Relaxed structures: Ga3Al2P4As

In Ga3Al2P4As, every Ga atom was replaced by B or In. Each began in the structure of Ga3Al2P4As, and the atoms and the lattice relaxed within its symmetry.

Ga3Al2P4As (R3m), relaxed in r2SCAN+D4:
{"group": "R3m", "cell": {"a": 3.878, "c": 47.487}, "sites": [["Al", "3a", 0, 0, 0.1991], ["Al", "3a", 0, 0, 0.5986], ["As", "3a", 0, 0, 0.9503], ["Ga", "3a", 0, 0, 0.0017], ["Ga", "3a", 0, 0, 0.4007], ["Ga", "3a", 0, 0, 0.7998], ["P", "3a", 0, 0, 0.1494], ["P", "3a", 0, 0, 0.3512], ["P", "3a", 0, 0, 0.5488], ["P", "3a", 0, 0, 0.7502]]}

B3Al2P4As (R3m), relaxed in r2SCAN:
{"group": "R3m", "cell": {"a": 3.479, "c": 44.063}, "sites": [["Al", "3a", 0, 0, 0.1933], ["Al", "3a", 0, 0, 0.6026], ["As", "3a", 0, 0, 0.9614], ["B", "3a", 0, 0, 0.0085], ["B", "3a", 0, 0, 0.4001], ["B", "3a", 0, 0, 0.7921], ["P", "3a", 0, 0, 0.1395], ["P", "3a", 0, 0, 0.3555], ["P", "3a", 0, 0, 0.5497], ["P", "3a", 0, 0, 0.7475]]}

B3Al2P4As (R3m), relaxed in PBEsol:
{"group": "R3m", "cell": {"a": 3.432, "c": 44.306}, "sites": [["Al", "3a", 0, 0, 0.1924], ["Al", "3a", 0, 0, 0.6018], ["As", "3a", 0, 0, 0.9625], ["B", "3a", 0, 0, 0.0093], ["B", "3a", 0, 0, 0.4003], ["B", "3a", 0, 0, 0.7917], ["P", "3a", 0, 0, 0.1388], ["P", "3a", 0, 0, 0.356], ["P", "3a", 0, 0, 0.5497], ["P", "3a", 0, 0, 0.7474]]}

B3Al2P4As (R3m), relaxed in r2SCAN+D4:
{"group": "R3m", "cell": {"a": 3.464, "c": 43.966}, "sites": [["Al", "3a", 0, 0, 0.3975], ["Al", "3a", 0, 0, 0.8068], ["As", "3a", 0, 0, 0.0385], ["B", "3a", 0, 0, 0.208], ["B", "3a", 0, 0, 0.5999], ["B", "3a", 0, 0, 0.9914], ["P", "3a", 0, 0, 0.2525], ["P", "3a", 0, 0, 0.4503], ["P", "3a", 0, 0, 0.6445], ["P", "3a", 0, 0, 0.8606]]}

In3Al2P4As (R3m), relaxed in r2SCAN:
{"group": "R3m", "cell": {"a": 4.083, "c": 50.054}, "sites": [["Al", "3a", 0, 0, 0.2015], ["Al", "3a", 0, 0, 0.5964], ["As", "3a", 0, 0, 0.9454], ["In", "3a", 0, 0, 0.4006], ["In", "3a", 0, 0, 0.8029], ["In", "3a", 0, 0, 0.9982], ["P", "3a", 0, 0, 0.1544], ["P", "3a", 0, 0, 0.3497], ["P", "3a", 0, 0, 0.5489], ["P", "3a", 0, 0, 0.7521]]}

In3Al2P4As (R3m), relaxed in PBEsol:
{"group": "R3m", "cell": {"a": 4.07, "c": 49.843}, "sites": [["Al", "3a", 0, 0, 0.4036], ["Al", "3a", 0, 0, 0.7985], ["As", "3a", 0, 0, 0.0545], ["In", "3a", 0, 0, 0.0017], ["In", "3a", 0, 0, 0.1971], ["In", "3a", 0, 0, 0.5994], ["P", "3a", 0, 0, 0.248], ["P", "3a", 0, 0, 0.4512], ["P", "3a", 0, 0, 0.6503], ["P", "3a", 0, 0, 0.8457]]}

In3Al2P4As (R3m), relaxed in r2SCAN+D4:
{"group": "R3m", "cell": {"a": 4.069, "c": 49.896}, "sites": [["Al", "3a", 0, 0, 0.4036], ["Al", "3a", 0, 0, 0.7985], ["As", "3a", 0, 0, 0.0546], ["In", "3a", 0, 0, 0.0019], ["In", "3a", 0, 0, 0.1971], ["In", "3a", 0, 0, 0.5994], ["P", "3a", 0, 0, 0.2479], ["P", "3a", 0, 0, 0.4511], ["P", "3a", 0, 0, 0.6503], ["P", "3a", 0, 0, 0.8456]]}

In3Al2P4As (R3m), held on the lattice of Ga3Al2P4As, relaxed in r2SCAN:
{"group": "R3m", "cell": {"a": 3.892, "c": 47.657}, "sites": [["Al", "3a", 0, 0, 0.2023], ["Al", "3a", 0, 0, 0.5964], ["As", "3a", 0, 0, 0.945], ["In", "3a", 0, 0, 0.4004], ["In", "3a", 0, 0, 0.803], ["In", "3a", 0, 0, 0.9976], ["P", "3a", 0, 0, 0.1549], ["P", "3a", 0, 0, 0.3495], ["P", "3a", 0, 0, 0.5487], ["P", "3a", 0, 0, 0.7522]]}

In3Al2P4As (R3m), held on the lattice of Ga3Al2P4As, relaxed in PBEsol:
{"group": "R3m", "cell": {"a": 3.884, "c": 47.572}, "sites": [["Al", "3a", 0, 0, 0.2023], ["Al", "3a", 0, 0, 0.5964], ["As", "3a", 0, 0, 0.9451], ["In", "3a", 0, 0, 0.4004], ["In", "3a", 0, 0, 0.803], ["In", "3a", 0, 0, 0.9977], ["P", "3a", 0, 0, 0.1548], ["P", "3a", 0, 0, 0.3496], ["P", "3a", 0, 0, 0.5485], ["P", "3a", 0, 0, 0.7522]]}

In3Al2P4As (R3m), held on the lattice of Ga3Al2P4As, relaxed in r2SCAN+D4:
{"group": "R3m", "cell": {"a": 3.878, "c": 47.487}, "sites": [["Al", "3a", 0, 0, 0.4036], ["Al", "3a", 0, 0, 0.7977], ["As", "3a", 0, 0, 0.0551], ["In", "3a", 0, 0, 0.0024], ["In", "3a", 0, 0, 0.197], ["In", "3a", 0, 0, 0.5997], ["P", "3a", 0, 0, 0.2477], ["P", "3a", 0, 0, 0.4514], ["P", "3a", 0, 0, 0.6505], ["P", "3a", 0, 0, 0.845]]}
